Cubic ScZrPtPd from first principles

The starting structure is a calculated one from the Alexandria database (agm001302141).

Method
We optimised the atoms and lattice with plane-wave r2SCAN in our DFT code, keeping the symmetry. We then ran the hybrid HSE06 (our DFT code) on the result. For comparison we relaxed it with PBEsol (our DFT code) and the machine-learned potential PET-OMAD-S.

Computing times, on virtual CPUs of a shared AMD EPYC server
Method | k-points | One run
r2SCAN (our DFT code) | 10×10×10 | 32 s on 1 CPU
r2SCAN (VASP) | 10×10×10 | not given
PBEsol (our DFT code) | 10×10×10 | 22 s on 1 CPU
r2SCAN-L (VASP) | 10×10×10 | not given
MS1 (VASP) | 10×10×10 | not given
r2SCAN+SOC (our DFT code) | 10×10×10 | 51 s on 1 CPU
HSE06 (our DFT code) | 10×10×10 | 74 s on 8 CPUs
PET-OMAD-S | n/a | under 1 s on 1 CPU
One run is the wall time to compute the 4-atom cell from scratch, at fixed geometry with those k-points, plus any analysis of its bands, orbitals and charges, which differs between methods.

The Fermi velocity is from interpolated bands, which at times puts it 10 to 20% too low. HSE06 tends to make a metal's bands too wide and its moments too large, so a GGA is often nearer to measurement. The density of states is a broadened average over interpolated bands, and can be 20% or more from the value at the Fermi level itself.

Structure
The crystal is cubic (F-43m). Its primitive cell in POSCAR format:
ScZrPtPd
1.0
0 3.3152 3.3152
3.3152 0 3.3152
3.3152 3.3152 0
Sc Zr Pd Pt
1 1 1 1
Direct
0 0 0
0.5 0.5 0.5
0.75 0.75 0.75
0.25 0.25 0.25

Properties
Property | r2SCAN | HSE06 | PBEsol | PET-OMAD-S
Formation energy (eV/atom) | −0.982 | n/a | −0.922 | −0.925
Volume per atom (Å³) | 18.22 | n/a | 17.76 | 17.77
Bulk modulus (GPa) | n/a | n/a | 154 | 144
Density of states at E_F (states/eV per atom) | 0.79 | 0.62 | 0.85 | n/a
Shear modulus (GPa) | n/a | n/a | 34 | 26
Debye temperature from elasticity (K) | n/a | n/a | 235 | 205
Highest phonon at Γ (cm⁻¹) | n/a | n/a | 221 | 222
Mean Fermi velocity (10⁵ m/s) | 4.6 | 5.5 | 4.6 | n/a

It has no band gap in r2SCAN. It has none in HSE06 either.

Stability
At 0 K, PBEsol finds no imaginary vibration at the zone centre, though PET-OMAD-S finds it unstable, with imaginary vibration in a supercell of 32 atoms (down to 37i cm⁻¹).